Computed properties of Ca2Hg3Si (R-3m)

Ca2Hg3Si was built from Ca2Hg3Ge (R-3m; itself made from Ca2Pd3Ge by substitution) by replacing Ge by Si.

PBE: plane-wave DFT (VASP), gave the structure
SevenNet-0: machine-learned potential, relaxed for itself

Computing times, on virtual CPUs of a shared server
Method | k-points | One run
PBE (VASP) | 7×7×7 | 2.3 min on 1 CPU
r2SCAN (VASP) | 7×7×7 | 3.4 min on 2 CPUs
SevenNet-0 | n/a | under 1 s on 1 CPU
One run is the wall time to compute the 6-atom cell from scratch, at fixed geometry with those k-points, plus any analysis of its bands, orbitals and charges, which differs between methods.

A machine-learned potential finds that this structure, once disturbed, distorts and gains at least 84 meV per atom. The density of states is a broadened average over interpolated bands, and can be 20% or more from the value at the Fermi level itself. A review of the runs doubts the density of states from PBE (VASP), PBE+D3(BJ) (CP2K) and r2SCAN (VASP), as the k-mesh, or the interpolation on it, may be too coarse.

The crystal is trigonal (R-3m). Its primitive cell in JSON:
{"lattice_angstrom": [[2.9515, 1.7041, -4.8562], [0.0, -3.4081, -4.8562], [-2.9515, 1.7041, -4.8562]], "species": ["Ca", "Ca", "Si", "Hg", "Hg", "Hg"], "fractional": [[0.8717, 0.8717, 0.8717], [0.1283, 0.1283, 0.1283], [0.5, 0.5, 0.5], [0.5, 0.5, 0.0], [0.0, 0.5, 0.5], [0.5, 0.0, 0.5]]}

Formation energy (eV/atom): PBE gives −0.218, SevenNet-0 gives −0.283
Volume per atom (Å³): PBE gives 24.42, SevenNet-0 gives 24.31
Bulk modulus (GPa): SevenNet-0 gives 43
Density of states at E_F (states/eV per atom): PBE gives 0.51
Highest phonon at Γ (cm⁻¹): SevenNet-0 gives 183

It has no band gap in PBE. Local-orbital PBE+D3(BJ) in the program CP2K disagrees on the highest TO phonon at Γ, giving 234 cm⁻¹.

At 0 K, local-orbital PBE+D3(BJ) in the program CP2K finds it unstable, with imaginary vibration at the zone centre (down to 29i cm⁻¹).